Crystal record: SrCoF5 (C2/c)

The starting structure is that of CaTiF5 (C2/c), with Ti replaced by Co, and Ca replaced by Sr.

Method
VASP relaxed the atoms and the lattice in PBE+U, with PBE PAW potentials (F, Co, Sr_sv), a 520 eV cutoff, Gaussian smearing of 0.05 eV, U = 3.32 eV on Co d and 4×3×2 k-points along the computed cell's own vectors. The spins are collinear and spin–orbit coupling is left out, so no moment has an orbital part. An atom's moment is the part within a sphere round it, so the atoms' moments needn't add up to the cell's. In a test, such moments on V to Ni lay typically 0.2 to 0.4 μB from measured ordered moments. In a test, a search of spin orders like the one below ended with antiparallel spins for three in four known antiferromagnets, and with parallel ones for seven in eight ferromagnets.

Computing times, on virtual CPUs of a shared Intel Xeon server
Method | k-points | Work | Runs | Total CPU time
PBE+U (VASP) | 4×3×2 | 1 cell of 28 atoms, relaxed | 28 | 55 h
A total includes any relaxation, mostly from another method's geometry, and further runs for band edges, spin states, other properties or references, whose cells and meshes can differ.

The PBE+U formation energy is against the pure elements, each relaxed by the same method but with no U on Co. It includes the fitted corrections of Wang et al. (2021) that the Materials Project uses: −0.462 eV for each F and −1.638 eV for each Co. In a test on known compounds, such values lay typically 0.05 eV per atom from measured enthalpies, and over 0.18 in one case of ten. It doesn't show whether the crystal is stable against other compounds.

Results
Property | Method and value
Net spin moment of the 28-atom cell | PBE+U gives 0.00 μB
Formation energy | PBE+U gives −3.116 eV/atom
Volume | PBE+U gives 16.28 Å³ per atom

In PBE+U the state given has antiparallel spins that cancel, and a gap at the computed k-points. Its spins started with sizes of 4 μB on Co. The cell was doubled to hold this order. The crystal was first relaxed from a start with parallel spins, and two other patterns of signs were then tried at that geometry. The lower lay 37 meV per atom of Co below the first state, so it was relaxed in its turn and is the one given. The first had parallel spins, with a net moment of 16.00 μB for this cell. An order that wasn't tried may lie lower. The same was done from low starting moments on Co, which ended 120 meV per atom higher, with no moment on Co. The relaxation kept the symmetry of the atoms and their starting spins. Any distortions of under 0.02 Å were then averaged out.

Structure
The crystal is monoclinic (C2/c). Its 28-atom cell in POSCAR format:
SrCoF5
1.0
-4.6952 3.3764 0.0038
3.3251 0 -7.1932
-4.6952 -10.1291 0.0038
F Co Sr
20 4 4
Direct
0.6864 0.8913 0.8852
0.8289 0.6087 0.5994
0.8136 0.1087 0.6148
0.6711 0.3913 0.9006
0.4665 0.75 0.5335
0.0335 0.25 0.9665
0.3704 0.4726 0.6494
0.3408 0.0274 0.6395
0.1296 0.5274 0.8506
0.1592 0.9726 0.8605
0.1864 0.8913 0.3852
0.3289 0.6087 0.0994
0.3136 0.1087 0.1148
0.1711 0.3913 0.4006
0.9665 0.75 0.0335
0.5335 0.25 0.4665
0.8704 0.4726 0.1494
0.8408 0.0274 0.1395
0.6296 0.5274 0.3506
0.6592 0.9726 0.3605
0 0 0
0 0.5 0
0.5 0 0.5
0.5 0.5 0.5
0.2737 0.75 0.7263
0.2263 0.25 0.7737
0.7737 0.75 0.2263
0.7263 0.25 0.2737

Spin moments in μB, in the same order of atoms:
PBE+U: 0.17 0.17 −0.17 −0.17 0.00 0.00 0.08 −0.08 −0.08 0.08 −0.17 −0.17 0.17 0.17 0.00 0.00 −0.08 0.08 0.08 −0.08 3.26 −3.26 −3.26 3.26 0.00 0.00 0.00 0.00